Relaxed structures: Ti4GeC2P

One point defect at a time was put into Ti4GeC2P: C vacancy; P-on-Ge antisite; C interstitial. The perfect cell has 32 atoms. Its lattice was held, and the atoms relaxed.

Ti4GeC2P (P-6m2), relaxed in r2SCAN+D3(BJ):
{"group": "P-6m2", "cell": {"a": 3.122, "c": 12.095}, "sites": [["C", "2i", "2/3", "1/3", 0.2617], ["Ge", "1a", 0, 0, 0], ["P", "1d", "1/3", "2/3", 0.5], ["Ti", "2g", 0, 0, 0.359], ["Ti", "2h", "1/3", "2/3", 0.1688]]}

A neutral C vacancy in Ti4GeC2P (P-6m2), 32-atom cell, relaxed in r2SCAN:
{"group": "P3m1", "cell": {"a": 6.279, "c": 12.154}, "sites": [["C", "1a", 0, 0, 0.7385], ["C", "3d", 0.0003, 0.5001, 0.2626], ["C", "3d", 0.5001, 0.0002, 0.7378], ["Ge", "1c", "2/3", "1/3", 0.9976], ["Ge", "3d", 0.1667, 0.3335, 0.0004], ["P", "1b", "1/3", "2/3", 0.4988], ["P", "3d", 0.3299, 0.165, 0.4995], ["Ti", "1b", "1/3", "2/3", 0.1702], ["Ti", "1b", "1/3", "2/3", 0.8302], ["Ti", "1c", "2/3", "1/3", 0.3601], ["Ti", "1c", "2/3", "1/3", 0.6397], ["Ti", "3d", 0.1662, 0.3324, 0.6409], ["Ti", "3d", 0.173, 0.346, 0.3614], ["Ti", "3d", 0.3337, 0.1669, 0.8307], ["Ti", "3d", 0.3462, 0.1731, 0.1678]]}

A neutral C vacancy in Ti4GeC2P (P-6m2), 32-atom cell, relaxed in PBEsol:
{"group": "P3m1", "cell": {"a": 6.199, "c": 12.157}, "sites": [["C", "1a", 0, 0, 0.7386], ["C", "3d", 0.0002, 0.5001, 0.2622], ["C", "3d", 0.5001, 0.0003, 0.738], ["Ge", "1c", "2/3", "1/3", 0.998], ["Ge", "3d", 0.1666, 0.3332, 0.0004], ["P", "1b", "1/3", "2/3", 0.4991], ["P", "3d", 0.3299, 0.165, 0.4995], ["Ti", "1b", "1/3", "2/3", 0.1699], ["Ti", "1b", "1/3", "2/3", 0.8303], ["Ti", "1c", "2/3", "1/3", 0.3584], ["Ti", "1c", "2/3", "1/3", 0.6414], ["Ti", "3d", 0.1665, 0.3331, 0.6418], ["Ti", "3d", 0.1725, 0.3449, 0.3603], ["Ti", "3d", 0.3334, 0.1667, 0.8308], ["Ti", "3d", 0.3445, 0.1722, 0.1678]]}

A neutral C vacancy in Ti4GeC2P (P-6m2), 32-atom cell, relaxed in r2SCAN+D3(BJ):
{"group": "P3m1", "cell": {"a": 6.244, "c": 12.095}, "sites": [["C", "1b", "1/3", "2/3", 0.7387], ["C", "3d", 0.3331, 0.1666, 0.738], ["C", "3d", 0.3336, 0.1668, 0.2623], ["Ge", "1a", 0, 0, 0.9979], ["Ge", "3d", 0.0001, 0.5001, 0.0004], ["P", "1c", "2/3", "1/3", 0.4988], ["P", "3d", 0.1684, 0.3368, 0.4995], ["Ti", "1a", 0, 0, 0.3598], ["Ti", "1a", 0, 0, 0.6399], ["Ti", "1c", "2/3", "1/3", 0.1695], ["Ti", "1c", "2/3", "1/3", 0.8309], ["Ti", "3d", 0.0008, 0.5004, 0.641], ["Ti", "3d", 0.161, 0.3219, 0.1673], ["Ti", "3d", 0.1665, 0.333, 0.8313], ["Ti", "3d", 0.5059, 0.0119, 0.3611]]}

A neutral P-on-Ge antisite in Ti4GeC2P (P-6m2), 32-atom cell, relaxed in r2SCAN:
{"group": "P-6m2", "cell": {"a": 6.279, "c": 12.154}, "sites": [["C", "2i", "2/3", "1/3", 0.2582], ["C", "6n", 0.1674, 0.3347, 0.2604], ["Ge", "3j", 0.3246, 0.1623, 0], ["P", "1b", 0, 0, 0.5], ["P", "1c", "1/3", "2/3", 0], ["P", "3k", 0.5006, 0.0011, 0.5], ["Ti", "2g", 0, 0, 0.169], ["Ti", "2h", "1/3", "2/3", 0.3581], ["Ti", "6n", 0.0029, 0.5015, 0.1653], ["Ti", "6n", 0.3342, 0.1671, 0.3574]]}

A neutral P-on-Ge antisite in Ti4GeC2P (P-6m2), 32-atom cell, relaxed in PBEsol:
{"group": "P-6m2", "cell": {"a": 6.199, "c": 12.157}, "sites": [["C", "2i", "2/3", "1/3", 0.2581], ["C", "6n", 0.1673, 0.3347, 0.2603], ["Ge", "3j", 0.3253, 0.1626, 0], ["P", "1b", 0, 0, 0.5], ["P", "1c", "1/3", "2/3", 0], ["P", "3k", 0.5006, 0.0013, 0.5], ["Ti", "2g", 0, 0, 0.1689], ["Ti", "2h", "1/3", "2/3", 0.3574], ["Ti", "6n", 0.0031, 0.5016, 0.1653], ["Ti", "6n", 0.3342, 0.1671, 0.3566]]}

A neutral P-on-Ge antisite in Ti4GeC2P (P-6m2), 32-atom cell, relaxed in r2SCAN+D3(BJ):
{"group": "P-6m2", "cell": {"a": 6.244, "c": 12.095}, "sites": [["C", "2i", "2/3", "1/3", 0.258], ["C", "6n", 0.1674, 0.3347, 0.2602], ["Ge", "3j", 0.3247, 0.1624, 0], ["P", "1b", 0, 0, 0.5], ["P", "1c", "1/3", "2/3", 0], ["P", "3k", 0.5006, 0.0012, 0.5], ["Ti", "2g", 0, 0, 0.1684], ["Ti", "2h", "1/3", "2/3", 0.3581], ["Ti", "6n", 0.003, 0.5015, 0.1646], ["Ti", "6n", 0.3343, 0.1671, 0.3574]]}

A neutral C interstitial in Ti4GeC2P (P-6m2), 32-atom cell, relaxed in r2SCAN:
{"group": "P-6m2", "cell": {"a": 6.279, "c": 12.154}, "sites": [["C", "1b", 0, 0, 0.5], ["C", "2g", 0, 0, 0.2562], ["C", "6n", 0.0022, 0.5011, 0.2591], ["Ge", "1e", "2/3", "1/3", 0], ["Ge", "3j", 0.166, 0.332, 0], ["P", "1d", "1/3", "2/3", 0.5], ["P", "3k", 0.3509, 0.1754, 0.5], ["Ti", "2h", "1/3", "2/3", 0.1681], ["Ti", "2i", "2/3", "1/3", 0.3522], ["Ti", "6n", 0.1652, 0.3305, 0.359], ["Ti", "6n", 0.3321, 0.1661, 0.1679]]}

A neutral C interstitial in Ti4GeC2P (P-6m2), 32-atom cell, relaxed in PBEsol:
{"group": "P-6m2", "cell": {"a": 6.199, "c": 12.157}, "sites": [["C", "1b", 0, 0, 0.5], ["C", "2g", 0, 0, 0.2572], ["C", "6n", 0.0025, 0.5012, 0.2597], ["Ge", "1e", "2/3", "1/3", 0], ["Ge", "3j", 0.1659, 0.3317, 0], ["P", "1d", "1/3", "2/3", 0.5], ["P", "3k", 0.355, 0.1775, 0.5], ["Ti", "2h", "1/3", "2/3", 0.1688], ["Ti", "2i", "2/3", "1/3", 0.3518], ["Ti", "6n", 0.1649, 0.3297, 0.3595], ["Ti", "6n", 0.3324, 0.1662, 0.1684]]}

A neutral C interstitial in Ti4GeC2P (P-6m2), 32-atom cell, relaxed in r2SCAN+D3(BJ):
{"group": "P-6m2", "cell": {"a": 6.244, "c": 12.095}, "sites": [["C", "1b", 0, 0, 0.5], ["C", "2g", 0, 0, 0.2561], ["C", "6n", 0.0023, 0.5012, 0.259], ["Ge", "1e", "2/3", "1/3", 0], ["Ge", "3j", 0.1661, 0.3321, 0], ["P", "1d", "1/3", "2/3", 0.5], ["P", "3k", 0.3518, 0.1759, 0.5], ["Ti", "2h", "1/3", "2/3", 0.1676], ["Ti", "2i", "2/3", "1/3", 0.3523], ["Ti", "6n", 0.1652, 0.3303, 0.3591], ["Ti", "6n", 0.3322, 0.1661, 0.1675]]}
